Crystal record: PdNi3Si8 (P4/mmm)

PdNi3Si8 was derived from CoNi3Si8 (P4/mmm; itself made from NiSi2 by substitution) by replacing Co by Pd.

Structure relaxed by PBE in the program VASP. Relaxed separately: the machine-learned potential MACE-MPA-0.

Computing times, on virtual CPUs of a shared server
Method | k-points | One run
PBE (VASP) | 8×8×3 | 2.8 min on 1 CPU
MACE-MPA-0 | n/a | under 1 s on 1 CPU
One run is the wall time to compute the 12-atom cell from scratch, at fixed geometry with those k-points, plus any analysis of its bands, orbitals and charges, which differs between methods.

The density of states is a broadened average over interpolated bands, and can be 20% or more from the value at the Fermi level itself. The properties listed below are for a state with no moment on Ni.

The crystal is tetragonal (P4/mmm). Its primitive cell in POSCAR format:
PdNi3Si8
1.0
-3.8474 0 0
0 -3.8474 0
0 0 11.4979
Si Pd Ni
8 1 3
Direct
0.5 0 0.1183
0.5 0 0.3583
0 0.5 0.3583
0 0.5 0.6417
0.5 0 0.6417
0.5 0 0.8817
0 0.5 0.8817
0 0.5 0.1183
0 0 0.5
0 0 0
0.5 0.5 0.2371
0.5 0.5 0.7629

Property | PBE | MACE-MPA-0
Formation energy (eV/atom) | −0.307 | −0.303
Volume per atom (Å³) | 14.18 | 14.20
Bulk modulus (GPa) | n/a | 152
Density of states within 0.4 eV of E_F (states/eV per atom) | 0.31 | n/a

It has no band gap in PBE. The tight-binding model GFN1-xTB has no result, as it relaxes the crystal to another structure.

At 0 K, MACE-MPA-0 finds it unstable, with imaginary vibration in a supercell of 48 atoms (down to 32i cm⁻¹).